Relaxed structures: AgInSTe

In AgInSTe, every In atom was replaced by Sc or Tl. Each began in the structure of AgInSTe, and the atoms and the lattice relaxed within its symmetry.

AgInSTe (P1), relaxed in PBE (VASP):
16
Lattice="-3.1784 -3.0813 -6.1087 -3.118 -3.1329 6.1033 -6.2933 6.2109 -0.0575" pbc="T T T"
Ag -6.53 1.433 -4.549
In -3.179 -1.52 -4.44
S -4.67 0.111 -3.127
S -7.998 3.096 -3.131
Ag -6.146 -1.305 -1.668
In -9.471 1.568 -1.724
In -3.333 1.584 -1.511
S -4.801 3.082 -0.072
Te -4.708 -3.003 0.018
Te -1.562 -0.08 -0.033
Te -7.949 -0.04 0
In -6.285 1.691 1.443
Ag -2.942 -1.73 1.736
S -7.716 3.023 3.049
Te -4.67 0.029 3.059
Ag -9.343 1.383 4.349

AgScSTe (P1), held on the lattice of AgInSTe, relaxed in PBE (VASP):
16
Lattice="-3.1783 -3.0813 -6.1087 -3.118 -3.1329 6.1033 -6.2933 6.2109 -0.0575" pbc="T T T"
Ag -6.53 1.457 -4.583
Sc -3.183 -1.532 -4.319
S -4.635 0.103 -3.13
S -8.02 3.087 -3.118
Sc -9.453 1.542 -1.806
Ag -6.123 -1.385 -1.643
Sc -3.426 1.58 -1.548
Te -1.525 0.069 -0.074
S -4.79 3.022 -0.063
Te -4.691 -3.152 0.041
Te -7.933 0.021 0.005
Sc -6.299 1.776 1.461
Ag -2.893 -1.677 1.669
Te -4.759 0.016 3.032
S -7.694 3.022 3.063
Ag -9.35 1.372 4.412
